Trigonal PdTi7Ge4 from first principles

PdTi7Ge4 was derived from PtNi7Ge4 (P-3m1; itself made from Ni2Ge by substitution) by replacing Pt by Pd, then replacing Ni by Ti.

Method
Structure relaxed by PBEsol in our DFT code. Also run on that structure: the hybrid HSE06 (our DFT code) and r2SCAN (VASP). Relaxed separately: the machine-learned potential MACE-MPA-0.

Computing times, on virtual CPUs of a shared AMD EPYC server
Method | k-points | One run
PBEsol (our DFT code) | 8×8×3 | 29 s on 1 CPU
r2SCAN (VASP) | 8×8×3 | not given
HSE06 (our DFT code) | 8×8×3 | 73 s on 8 CPUs
HISS (our DFT code) | 8×8×3 | 65 s on 8 CPUs
MACE-MPA-0 | n/a | under 1 s on 1 CPU
One run is the wall time to compute the 12-atom cell from scratch, at fixed geometry with those k-points, plus any analysis of its bands, orbitals and charges, which differs between methods.

HSE06 tends to make a metal's bands too wide and its moments too large, so a GGA is often nearer to measurement. The density of states is a broadened average over interpolated bands, and can be 20% or more from the value at the Fermi level itself.

Structure
The crystal is trigonal (P-3m1). Its primitive cell in POSCAR format:
PdTi7Ge4
1.0
4.4748 0 0
-2.2374 3.8753 0
0 0 10.5316
Ti Ge Pd
7 4 1
Direct
0.6667 0.3333 0.1249
0.3333 0.6667 0.3704
0 0 0.2542
0.6667 0.3333 0.6296
0.3333 0.6667 0.8751
0 0 0.5
0 0 0.7458
0.6667 0.3333 0.375
0.3333 0.6667 0.125
0.6667 0.3333 0.875
0.3333 0.6667 0.625
0 0 0

Properties
Formation energy (eV/atom): PBEsol gives −0.614, MACE-MPA-0 gives −0.528
Volume per atom (Å³): PBEsol gives 15.22, MACE-MPA-0 gives 15.85
Density of states within 0.4 eV of E_F (states/eV per atom): PBEsol gives 0.79, HSE06 gives 0.47, r2SCAN gives 0.69

It has no band gap in PBEsol, and the states at the Fermi level are mainly Ti d. It has none in HSE06 or HISS either.

Stability
At 0 K, MACE-MPA-0 finds it unstable, with imaginary vibration at the zone centre (down to 43i cm⁻¹).